Orthorhombic AlWMo2 from first principles

This crystal was modelled from TaWMo2 (Immm; itself made from W by substitution) by replacing Ta by Al.

Structure relaxed by PBE in the program VASP. Relaxed separately: the machine-learned potential SevenNet-0.

Computing times, on virtual CPUs of a shared server
Method | k-points | One run
PBE (VASP) | 12×12×12 | 2 min on 1 CPU
r2SCAN (VASP) | 12×12×12 | 3.3 min on 2 CPUs
SevenNet-0 | n/a | under 1 s on 1 CPU
One run is the wall time to compute the 4-atom cell from scratch, at fixed geometry with those k-points, plus any analysis of its bands, orbitals and charges, which differs between methods.

The plasma energy is the unscreened one, from the bands' slopes on the Fermi surface, which was sampled on a fine grid of its own, and not on the k-mesh. It is not the plasmon's energy, which is shifted by transitions between bands. Among metals that have been measured, Drude fits to optical data mostly come within 10% of such values for simple and noble metals. They are up to about 40% lower for transition metals and their compounds, and lower still for strongly correlated ones. The mean over directions is a root mean square. Spin-orbit coupling can matter with W: in tests on metals with 5d elements, it lowered the plasma energy by 5% typically and 17% at most. The product ρλ of resistivity and mean free path follows from the Fermi surface alone, which was sampled on a fine grid of its own, and not on the k-mesh. It assumes one mean free path λ for all electrons, and gives neither ρ nor λ by itself. The smaller it is, the less resistivity a thin film's or wire's surfaces add. As a guide to real films it is rough: among metals that have been measured, fits to resistivity against thickness match it for some, and are larger for most, at times tenfold. The mean over directions is a harmonic one. Spin-orbit coupling can matter with W: in tests on W and Pt, it raised ρλ by 10 to 25%.

The crystal is orthorhombic (Immm). Its primitive cell in extended XYZ format, in Å:
4
Lattice="-3.1886 0 0 0 4.4496 0 1.5943 -2.2248 -4.4102" pbc="T T T"
Mo 0 0 -2.288
Mo -1.594 2.225 -2.122
Al -1.594 0 0
W 0 2.225 0

Property | Method and value
Formation energy (eV/atom) | PBE gives −0.038, SevenNet-0 gives −0.087
Volume per atom (Å³) | PBE gives 15.64, SevenNet-0 gives 15.71
Drude plasma energy (mean over directions), in eV | PBE gives 4.89
Resistivity times mean free path, ρλ (mean over directions), in 10⁻¹⁶ Ω m² | PBE gives 9.80

It has no band gap in PBE, and the states at the Fermi level are mainly Mo d and W d.

At 0 K, SevenNet-0 finds it unstable, with imaginary vibration in a supercell of 64 atoms (down to 57i cm⁻¹).